Relaxed structures: TaWSSe3

In TaWSSe3, one W atom in 4 was replaced by Fe or Sb. All runs used one cell of 24 atoms, in which the atoms and the lattice relaxed.

TaWSSe3 (P3m1), relaxed in rVV10:
{"group": "P3m1", "cell": {"a": 3.394, "c": 12.8}, "sites": [["S", "1a", 0, 0, 0.8733], ["Se", "1a", 0, 0, 0.1232], ["Se", "1b", "1/3", "2/3", 0.3693], ["Se", "1b", "1/3", "2/3", 0.639], ["Ta", "1c", "2/3", "1/3", 0.5044], ["W", "1c", "2/3", "1/3", 0.9908]]}

Fe substituting for W in TaWSSe3 (P3m1), 1 in 4, spin-polarized, relaxed in rVV10:
{"group": "P3m1", "cell": {"a": 6.81, "c": 12.642}, "sites": [["Fe", "1a", 0, 0, 0.9937], ["S", "1c", "2/3", "1/3", 0.8699], ["S", "3d", 0.1624, 0.3248, 0.8769], ["Se", "1b", "1/3", "2/3", 0.3661], ["Se", "1b", "1/3", "2/3", 0.6436], ["Se", "1c", "2/3", "1/3", 0.1223], ["Se", "3d", 0.1646, 0.3293, 0.1212], ["Se", "3d", 0.3338, 0.1669, 0.6396], ["Se", "3d", 0.3344, 0.1672, 0.3689], ["Ta", "1a", 0, 0, 0.5043], ["Ta", "3d", 0.0055, 0.5027, 0.5047], ["W", "3d", 0.0001, 0.5, 0.9886]]}

Sb substituting for W in TaWSSe3 (P3m1), 1 in 4, relaxed in rVV10:
{"group": "P3m1", "cell": {"a": 6.987, "c": 12.58}, "sites": [["S", "1c", "2/3", "1/3", 0.8762], ["S", "3d", 0.1801, 0.3602, 0.8691], ["Sb", "1a", 0, 0, 0.9884], ["Se", "1b", "1/3", "2/3", 0.3752], ["Se", "1b", "1/3", "2/3", 0.6341], ["Se", "1c", "2/3", "1/3", 0.1211], ["Se", "3d", 0.1777, 0.3553, 0.1272], ["Se", "3d", 0.3308, 0.1654, 0.6402], ["Se", "3d", 0.3311, 0.1655, 0.3683], ["Ta", "1a", 0, 0, 0.5044], ["Ta", "3d", 0.5066, 0.0133, 0.5046], ["W", "3d", 0.0091, 0.5045, 0.9908]]}
